Orthorhombic PdCoSi2 from first principles

This crystal was derived from PdNiSi2 (Pmmn; itself made from NiSi by substitution) by replacing Ni by Co.

We optimised the atoms and lattice with plane-wave PBEsol in VASP, keeping the symmetry. For comparison we relaxed it with the machine-learned potential SevenNet-l3i5.

Computing times, on virtual CPUs of a shared AMD EPYC server
Method | k-points | One run
PBEsol (VASP) | 12×12×4 | 3.3 min on 6 CPUs
SevenNet-l3i5 | n/a | 1.1 s on 1 CPU
One run is the wall time to compute the 8-atom cell from scratch, at fixed geometry with those k-points, plus any analysis of its bands, orbitals and charges, which differs between methods.

The density of states is a broadened average over interpolated bands, and can be 20% or more from the value at the Fermi level itself. The spins were started parallel, and another order may lie lower.

Formation energy (eV/atom): PBEsol gives −0.505, SevenNet-l3i5 gives −0.336
Spin moment per atom (μB): PBEsol gives 0.09
Volume per atom (Å³): PBEsol gives 12.50, SevenNet-l3i5 gives 12.57
Bulk modulus (GPa): SevenNet-l3i5 gives 98
Density of states within 0.4 eV of E_F (states/eV per atom): PBEsol gives 0.40

It has no band gap in PBEsol, and the states at the Fermi level are mainly Co d.

At 0 K, SevenNet-l3i5 finds it unstable, with imaginary vibration in a supercell of 64 atoms (down to 80i cm⁻¹).

The crystal is orthorhombic (Pmmn). Its primitive cell in JSON:
{"lattice_angstrom": [[3.0151, 0.0, 0.0], [0.0, 3.3997, 0.0], [0.0, 0.0, 9.7588]], "species": ["Si", "Si", "Si", "Si", "Co", "Co", "Pd", "Pd"], "fractional": [[0.0, 0.0, 0.0843], [0.5, 0.5, 0.4273], [0.0, 0.0, 0.5727], [0.5, 0.5, 0.9157], [0.0, 0.0, 0.3386], [0.5, 0.5, 0.6614], [0.5, 0.5, 0.173], [0.0, 0.0, 0.827]]}